LaScCu4 (P6/mmm)

The starting structure is a calculated one from the Alexandria database (agm005857543).

How was it computed?
We optimised the atoms and lattice with plane-wave r2SCAN in our DFT code, keeping the symmetry. We then ran the hybrid HSE06 (our DFT code) on the result. For comparison we relaxed it with PBEsol (our DFT code) and the machine-learned potential PET-OMAD-S.

Computing times, on virtual CPUs of a shared AMD EPYC server
Method | k-points | One run
r2SCAN (our DFT code) | 10×10×5 | 32 s on 1 CPU
r2SCAN (VASP) | 10×10×5 | not given
PBEsol (our DFT code) | 10×10×5 | 39 s on 1 CPU
TM (VASP) | 10×10×5 | not given
r2SCAN+rVV10 (our DFT code) | 10×10×5 | 19 s on 1 CPU
HSE06 (our DFT code) | 10×10×5 | 35 s on 8 CPUs
HISS (our DFT code) | 10×10×5 | 44 s on 8 CPUs
PET-OMAD-S | n/a | under 1 s on 1 CPU
One run is the wall time to compute the 6-atom cell from scratch, at fixed geometry with those k-points, plus any analysis of its bands, orbitals and charges, which differs between methods.

HSE06 tends to make a metal's bands too wide and its moments too large, so a GGA is often nearer to measurement. The density of states is a broadened average over interpolated bands, and can be 20% or more from the value at the Fermi level itself.

Where are the atoms?
{"space_group": "P6/mmm (No. 191)", "abc_angstrom": [4.248, 4.248, 6.908], "angles": [90, 90, 120], "sites": [["Sc", "1b", 0, 0, 0.5], ["Cu", "4h", 0.3333, 0.6667, 0.3042], ["La", "1a", 0, 0, 0]]}

What does the calculation predict?
Property | r2SCAN | HSE06 | PBEsol | PET-OMAD-S
Formation energy (eV/atom) | −0.217 | n/a | −0.197 | −0.148
Volume per atom (Å³) | 17.99 | n/a | 17.44 | 17.26
Bulk modulus (GPa) | n/a | n/a | 88 | 78
Density of states at E_F (states/eV per atom) | 0.69 | 0.57 | 0.73 | n/a
Shear modulus (GPa) | n/a | n/a | 25 | 19
Debye temperature from elasticity (K) | n/a | n/a | 245 | 214
Highest phonon at Γ (cm⁻¹) | n/a | n/a | 214 | 200

It has no band gap in r2SCAN. It has none in HSE06 or HISS either.

What is known of its stability?
At 0 K, PBEsol finds no imaginary vibration at the zone centre.